Relaxed structures: NpCl4

Films of NpCl4 with (110) faces were cut to different thicknesses. Each has the bulk's composition, and bare surfaces. The in-plane lattice was held at the bulk's, and all atoms relaxed.

NpCl4 (I41/amd), spin-polarized, relaxed in PBEsol:
{"group": "I4_1/amd", "origin": 2, "cell": {"a": 8.187, "c": 7.504}, "sites": [["Cl", "16h", 0, 0.0632, 0.6925], ["Np", "4b", 0, 0.25, 0.375]]}

NpCl4 (I41/amd), spin-polarized, relaxed in r2SCAN:
{"group": "I4_1/amd", "origin": 2, "cell": {"a": 8.284, "c": 7.771}, "sites": [["Cl", "16h", 0, 0.0604, 0.6917], ["Np", "4b", 0, 0.25, 0.375]]}

The (110) surface of NpCl4 (I41/amd), 8.7 Å film, spin-polarized, relaxed in PBEsol:
15
Lattice="6.8987 0.0005 0 -2.8177 6.297 0 0 0 20.9525" pbc="T T F"
Cl 1.703 0.229 6.087
Cl 2.378 6.068 6.087
Np 3.449 0 7.793
Cl 3.754 2.597 8.381
Cl 0.327 3.7 8.381
Cl 1.774 0.488 9.684
Cl 2.307 5.809 9.684
Np 2.04 3.149 10.476
Cl -0.279 1.819 11.269
Cl 4.36 4.478 11.269
Cl 3.244 1.81 12.572
Cl 0.837 4.487 12.572
Np -1.409 3.149 13.159
Cl -0.486 1.648 14.865
Cl 4.567 4.65 14.865

The (110) surface of NpCl4 (I41/amd), 11.6 Å film, spin-polarized, relaxed in PBEsol:
20
Lattice="6.8987 0.0005 0 -2.8177 6.297 0 0 0 23.8471" pbc="T T F"
Cl 1.716 0.23 6.092
Cl 2.365 6.068 6.092
Np 3.449 0 7.81
Cl 3.765 2.591 8.368
Cl 0.316 3.706 8.368
Cl 1.716 0.485 9.643
Cl 2.365 5.812 9.643
Np 2.04 3.149 10.451
Cl -0.261 1.839 11.418
Cl 4.342 4.458 11.418
Cl 3.189 1.839 12.429
Cl 0.892 4.458 12.429
Np -1.409 3.149 13.396
Cl 5.165 0.486 14.204
Cl -1.084 5.812 14.204
Cl 0.316 2.591 15.479
Cl 3.765 3.707 15.479
Np 0 0 16.037
Cl 5.166 0.23 17.756
Cl -1.085 6.068 17.756

The (110) surface of NpCl4 (I41/amd), 14.5 Å film, spin-polarized, relaxed in PBEsol:
25
Lattice="6.8987 0.0005 0 -2.8177 6.297 0 0 0 26.7417" pbc="T T F"
Cl 1.719 0.223 6.077
Cl 2.362 6.074 6.077
Np 3.449 0 7.799
Cl 3.761 2.589 8.371
Cl 0.32 3.708 8.371
Cl 1.707 0.482 9.616
Cl 2.374 5.816 9.616
Np 2.04 3.149 10.462
Cl -0.241 1.826 11.419
Cl 4.322 4.471 11.419
Cl 3.218 1.789 12.379
Cl 0.863 4.509 12.379
Np -1.409 3.149 13.371
Cl 5.176 0.52 14.363
Cl -1.095 5.778 14.363
Cl 0.275 2.623 15.323
Cl 3.806 3.674 15.323
Np 0 0 16.28
Cl 2.298 1.394 17.126
Cl 1.783 4.903 17.126
Cl 5.685 1.342 18.371
Cl -1.604 4.955 18.371
Np 3.449 0 18.943
Cl 2.539 1.488 20.665
Cl 1.542 4.809 20.665

The (110) surface of NpCl4 (I41/amd), 14.5 Å film, spin-polarized, relaxed in r2SCAN:
25
Lattice="7.0291 0.0764 0 -2.8017 6.447 0 0 0 26.7417" pbc="T T F"
Cl 1.724 0.136 5.949
Cl 2.504 6.387 5.949
Np 3.515 0.038 7.66
Cl 3.881 2.703 8.399
Cl 0.346 3.82 8.399
Cl 1.715 0.615 9.518
Cl 2.513 5.908 9.518
Np 2.114 3.262 10.412
Cl -0.185 1.859 11.502
Cl 4.412 4.664 11.502
Cl 3.319 1.851 12.287
Cl 0.908 4.672 12.287
Np -1.401 3.224 13.371
Cl 5.249 0.6 14.455
Cl -1.021 5.923 14.455
Cl 0.341 2.671 15.239
Cl 3.886 3.853 15.239
Np 0 0 16.33
Cl 2.253 1.445 17.223
Cl 1.975 5.078 17.223
Cl 5.797 1.461 18.343
Cl -1.57 5.062 18.343
Np 3.515 0.038 19.082
Cl 2.693 1.633 20.793
Cl 1.534 4.891 20.793

The (110) surface of NpCl4 (I41/amd), 17.4 Å film, spin-polarized, relaxed in PBEsol:
30
Lattice="6.8987 0.0005 0 -2.8177 6.297 0 0 0 29.6363" pbc="T T F"
Cl 1.721 0.219 6.072
Cl 2.36 6.078 6.072
Np 3.449 0 7.796
Cl 3.762 2.588 8.369
Cl 0.319 3.71 8.369
Cl 1.696 0.483 9.603
Cl 2.385 5.814 9.603
Np 2.04 3.149 10.458
Cl -0.239 1.828 11.432
Cl 4.32 4.469 11.432
Cl 3.219 1.775 12.348
Cl 0.862 4.523 12.348
Np -1.409 3.149 13.388
Cl 5.114 0.557 14.408
Cl -1.033 5.74 14.408
Cl 0.376 2.592 15.229
Cl 3.705 3.706 15.229
Np 0 0 16.248
Cl 2.27 1.374 17.288
Cl 1.811 4.923 17.288
Cl 5.729 1.321 18.204
Cl -1.648 4.977 18.204
Np 3.449 0 19.179
Cl 3.794 2.666 20.034
Cl 0.287 3.632 20.034
Cl 1.728 0.561 21.267
Cl 2.353 5.736 21.267
Np 2.04 3.149 21.84
Cl 3.769 2.93 23.564
Cl 0.312 3.368 23.564
